Tetragonal Lu4Mn3O12 from first principles

The starting structure is that of Bi4Ti3O12 (I4/mmm), with Ti replaced by Mn, and Bi replaced by Lu.

VASP relaxed the atoms and the lattice in PBE+U, with PBE PAW potentials (O, Mn_pv, Lu_3), a 520 eV cutoff, Gaussian smearing of 0.05 eV, U = 3.9 eV on Mn d and 6×6×6 k-points along the computed cell's own vectors. r2SCAN was run once at that geometry, with no U, from the same starting spins. The spins are collinear and spin–orbit coupling is left out, so no moment has an orbital part. An atom's moment is the part within a sphere round it, so the atoms' moments needn't add up to the cell's. In a test, such moments on V to Ni lay typically 0.2 to 0.4 μB from measured ordered moments. In a test, a search of spin orders like the one below ended with antiparallel spins for three in four known antiferromagnets, and with parallel ones for seven in eight ferromagnets.

Computing times, on virtual CPUs of a shared Intel Xeon server
Method | k-points | Work | Runs | Total CPU time
PBE+U (VASP) | 6×6×6 | 1 cell of 19 atoms, relaxed | 5 | 5.6 h
r2SCAN (VASP) | 6×6×6 | 1 cell of 19 atoms, fixed geometry | 1 | 76 min
A total includes any relaxation, mostly from another method's geometry, and further runs for band edges, spin states, other properties or references, whose cells and meshes can differ.

A machine-learned potential finds that the relaxed structure, once disturbed, distorts and gains about 126 meV per atom or more. With the Lu_3 pseudopotential, Lu's bonds to O and F come out up to about 1% shorter than in all-electron runs with the same functional, and volumes up to 4% smaller. In a metal, r2SCAN tends to overstate moments. The PBE+U formation energy is against the pure elements, each relaxed by the same method but with no U on Mn. It includes the fitted corrections of Wang et al. (2021) that the Materials Project uses: −0.687 eV for each O and −1.668 eV for each Mn. In a test on known compounds, such values lay typically 0.05 eV per atom from measured enthalpies, and over 0.18 in one case of ten. It doesn't show whether the crystal is stable against other compounds.

Property | Method and value
Net spin moment of the 19-atom cell | PBE+U gives 9.02 μB, r2SCAN gives 9.00 μB
Formation energy | PBE+U gives −2.824 eV/atom
Volume | PBE+U gives 11.48 Å³ per atom

In PBE+U the state given has parallel spins, and no gap or one of under 0.1 eV. Its spins started with sizes of 5 μB on Mn. The crystal was first relaxed from a start with parallel spins, and two other patterns of signs were then tried at that geometry. The first state is the one given. The nearest other had antiparallel spins that don't cancel, with a net moment of 3.05 μB for this cell, and lay 2 meV per atom of Mn above it. So small a difference leaves the true order open. The relaxation kept the symmetry of the atoms and their starting spins. Any distortions of under 0.02 Å were then averaged out.

The crystal is tetragonal (I4/mmm). Its 19-atom cell in fractional coordinates:
a, b, c = 3.691, 3.691, 16.213 Å; α, β, γ = 96.54°, 83.46°, 90°
O 0.5584 0.4416 0.8833
O 0.3885 0.1115 0.2229
O 0.1115 0.3885 0.7771
O 0.6115 0.8885 0.7771
O 0 0.5 0
O 0.5 0 0
O 0.25 0.25 0.5
O 0.6799 0.3201 0.6402
O 0.4416 0.5584 0.1167
O 0.75 0.75 0.5
O 0.3201 0.6799 0.3598
O 0.8885 0.6115 0.2229
Mn 0.5 0.5 0
Mn 0.3758 0.6242 0.2484
Mn 0.6242 0.3758 0.7516
Lu 0.7848 0.2152 0.4303
Lu 0.2152 0.7848 0.5697
Lu 0.934 0.066 0.132
Lu 0.066 0.934 0.868

Spin moments in μB, in the same order of atoms:
PBE+U: −0.03 −0.05 −0.05 −0.05 0.02 0.02 −0.01 −0.01 −0.03 −0.01 −0.01 −0.05 2.90 3.03 3.03 0.01 0.01 0.04 0.04
r2SCAN: 0.01 0.00 0.00 0.00 0.06 0.06 0.00 0.08 0.01 0.00 0.08 0.00 2.69 2.81 2.81 0.01 0.01 0.03 0.03